Computed properties of HfOsIrAl (F-43m)

This crystal was derived from TiOsIrAl (F-43m) by replacing Ti by Hf.

Method
We optimised the atoms and lattice with plane-wave r2SCAN in VASP, keeping the symmetry. We then ran the hybrid HSE06 (Quantum ESPRESSO) on the result.

Computing times, on virtual CPUs of a shared Intel Xeon server
Method | k-points | One run
r2SCAN (VASP) | 8×8×8 | not given
TPSS (Quantum ESPRESSO) | 8×8×8 | 9.2 min on 2 CPUs
HLE17 (VASP) | 8×8×8 | not given
HSE06 (Quantum ESPRESSO) | 5×5×5 | 19 min on 16 CPUs
sX-LDA (VASP) | 5×5×5 | not given
RPA@r2SCAN (VASP) | n/a | not given
One run is the wall time to compute the 4-atom cell from scratch, at fixed geometry with those k-points, plus any analysis of its bands, orbitals and charges, which differs between methods. The RPA's time for a cell covers about twenty starts of its program, on the primitive cell and several k-meshes, which count as one run.

Spin-orbit coupling is left out of the gap, though the crystal holds Ir and Os. A mobility here is the drift mobility that phonons alone allow, with no impurities, defects or alloy disorder; a Hall mobility can be 0.6 to 2 times that. It is from the Boltzmann equation at the r2SCAN geometry, with bands fitted to a separate HSE06 run and spin–orbit coupling added. The phonons and couplings are PBEsol's, as the program for them takes no meta-GGA. The phonons are adjusted to match the speeds of sound and zone-centre vibrations of r2SCAN (VASP), and PBEsol's permittivity is lowered by a rule tuned to measured ones. In tests with r2SCAN the mobility was 0.7 to 1.2 times the highest measured one for the purest crystals (Si, Ge, GaAs and InP). Across 33 crystals this ratio was typically 1.3, as it was with PBEsol, and between 0.8 and 5 in four cases out of five. A change of under about 10% can be numerical.

Structure
data_HfOsIrAl
_symmetry_space_group_name_H-M 'F-43m'
_symmetry_Int_Tables_number 216
_cell_length_a 6.261
_cell_length_b 6.261
_cell_length_c 6.261
_cell_angle_alpha 90
_cell_angle_beta 90
_cell_angle_gamma 90
loop_
_atom_site_label
_atom_site_fract_x
_atom_site_fract_y
_atom_site_fract_z
Al1 0 0 0.5
Hf1 0 0 0
Os1 0.25 0.25 0.25
Ir1 0.25 0.25 0.75

Stability
At 0 K, r2SCAN finds no imaginary vibration at the zone centre. The RPA's numerical error is about 5 meV per atom in a crystal with a clear gap and 15 in one without, or at times three times that, so it doesn't resolve smaller differences. In RPA@r2SCAN (VASP), at the r2SCAN geometry, this crystal's formation energy from the elements is −0.852 eV/atom.

Properties
Method | Band gap (eV) | Formation energy (eV/atom) | Volume per atom (Å³) | Electron mobility at 300 K (mean over directions), in cm²/(V s)
r2SCAN | 0.51 | −0.953 | 15.34 | 164
HSE06 | 1.07 | n/a | n/a | n/a

In r2SCAN the valence edge is mainly Hf d, Os d and Ir d; the conduction edge is mainly Os d and Ir d. HLE17 in the program VASP disagrees on the band gap, giving 0.00 eV. Local-orbital vdW-DF in the program SIESTA disagrees on the band gap, giving 0.22 eV.